Relaxed structures: MgTi5Ni6

In MgTi5Ni6, a fraction x of the Ti atoms was replaced by Hf. Every composition used one cell of 12 atoms with 5 of these sites, and the atoms and the lattice relaxed.

MgTi5Ni6 (Immm), relaxed in PBEsol (VASP):
{"group": "Immm", "cell": {"a": 4.206, "b": 6.009, "c": 12.628}, "sites": [["Mg", "2a", 0, 0, 0], ["Ni", "4h", 0, 0.2181, 0.5], ["Ni", "8l", 0, 0.2689, 0.1809], ["Ti", "2d", 0, 0.5, 0], ["Ti", "4i", 0, 0, 0.3314], ["Ti", "4j", 0, 0.5, 0.3419]]}

MgHf2Ti3Ni6 (Immm), relaxed in PBEsol (VASP):
{"group": "Immm", "cell": {"a": 4.257, "b": 6.154, "c": 12.914}, "sites": [["Hf", "4j", 0, 0.5, 0.344], ["Mg", "2a", 0, 0, 0], ["Ni", "4h", 0, 0.2079, 0.5], ["Ni", "8l", 0, 0.2745, 0.179], ["Ti", "2d", 0, 0.5, 0], ["Ti", "4i", 0, 0, 0.3318]]}

MgHf3Ti2Ni6 (Immm), relaxed in PBEsol (VASP):
{"group": "Immm", "cell": {"a": 4.326, "b": 6.18, "c": 13.02}, "sites": [["Hf", "2d", 0, 0.5, 0], ["Hf", "4j", 0, 0.5, 0.3442], ["Mg", "2a", 0, 0, 0], ["Ni", "4h", 0, 0.2151, 0.5], ["Ni", "8l", 0, 0.2714, 0.1823], ["Ti", "4i", 0, 0, 0.3299]]}

MgHf4TiNi6 (Imm2), relaxed in PBEsol (VASP):
{"group": "Imm2", "cell": {"a": 4.355, "b": 6.24, "c": 13.179}, "sites": [["Hf", "2a", 0, 0, 0.3304], ["Hf", "2b", 0, 0.5, 0.0014], ["Hf", "2b", 0, 0.5, 0.344], ["Hf", "2b", 0, 0.5, 0.6564], ["Mg", "2a", 0, 0, 0.0009], ["Ni", "4d", 0, 0.2172, 0.5067], ["Ni", "4d", 0, 0.2547, 0.8141], ["Ni", "4d", 0, 0.2788, 0.1782], ["Ti", "2a", 0, 0, 0.6689]]}

MgHf5Ni6 (Immm), relaxed in PBEsol (VASP):
{"group": "Immm", "cell": {"a": 4.415, "b": 6.295, "c": 13.246}, "sites": [["Hf", "2d", 0, 0.5, 0], ["Hf", "4i", 0, 0, 0.3302], ["Hf", "4j", 0, 0.5, 0.3444], ["Mg", "2a", 0, 0, 0], ["Ni", "4h", 0, 0.2206, 0.5], ["Ni", "8l", 0, 0.2693, 0.1799]]}
